Li2SnS3 (Cmc21)

Li2SnS3 was derived from Li2GeO3 (Cmc21) by replacing Ge by Sn, then replacing O by S.

How was it computed?
The geometry is from PBEsol (VASP, 520 eV cutoff) under symmetry constraints. Single-point runs followed with the hybrid HSE06 (VASP). Values from the machine-learned potential MACE-MPA-0+D3(BJ) follow a separate relaxation.

Computing times, on virtual CPUs of a shared Intel Xeon server
Method | k-points | One run
PBEsol (VASP) | 5×5×5 | 3.2 min on 1 CPU
HSE06 (VASP) | 3×3×3 | 2.4 min on 12 CPUs
MACE-MPA-0+D3(BJ) | n/a | under 1 s on 1 CPU
One run is the wall time to compute the 12-atom cell from scratch, at fixed geometry with those k-points, plus any analysis of its bands, orbitals and charges, which differs between methods.

The formation energy's elemental references include the S8 molecule.

Where are the atoms?
The crystal is orthorhombic (Cmc21). Its primitive cell in POSCAR format:
Li2SnS3
1.0
6.004 -3.4354 0
6.004 3.4354 0
0 0 6.3634
Li S Sn
4 6 2
Direct
0.5128 0.8281 0.4826
0.4872 0.1719 0.9826
0.8281 0.5128 0.9826
0.1719 0.4872 0.4826
0.1672 0.8328 0.6071
0.1604 0.5072 0.1057
0.4928 0.8396 0.1057
0.8328 0.1672 0.1071
0.5072 0.1604 0.6057
0.8396 0.4928 0.6057
0.1775 0.8225 0.9981
0.8225 0.1775 0.4981

What is known of its stability?
At 0 K, MACE-MPA-0+D3(BJ) finds no imaginary vibration at the zone centre.

What does the calculation predict?
Property | Method and value
Band gap (eV) | PBEsol gives 2.17, HSE06 gives 3.33
Formation energy (eV/atom) | PBEsol gives −0.910, MACE-MPA-0+D3(BJ) gives −1.013
Volume per atom (Å³) | PBEsol gives 21.88, MACE-MPA-0+D3(BJ) gives 21.26
Bulk modulus (GPa) | MACE-MPA-0+D3(BJ) gives 37
Harmonic-mean electron mass (m_e) | PBEsol gives 0.459

In PBEsol the gap is direct; the valence edge is mainly S p. RevTPSS in the program VASP has no result, as its relaxation didn't settle in 14 steps.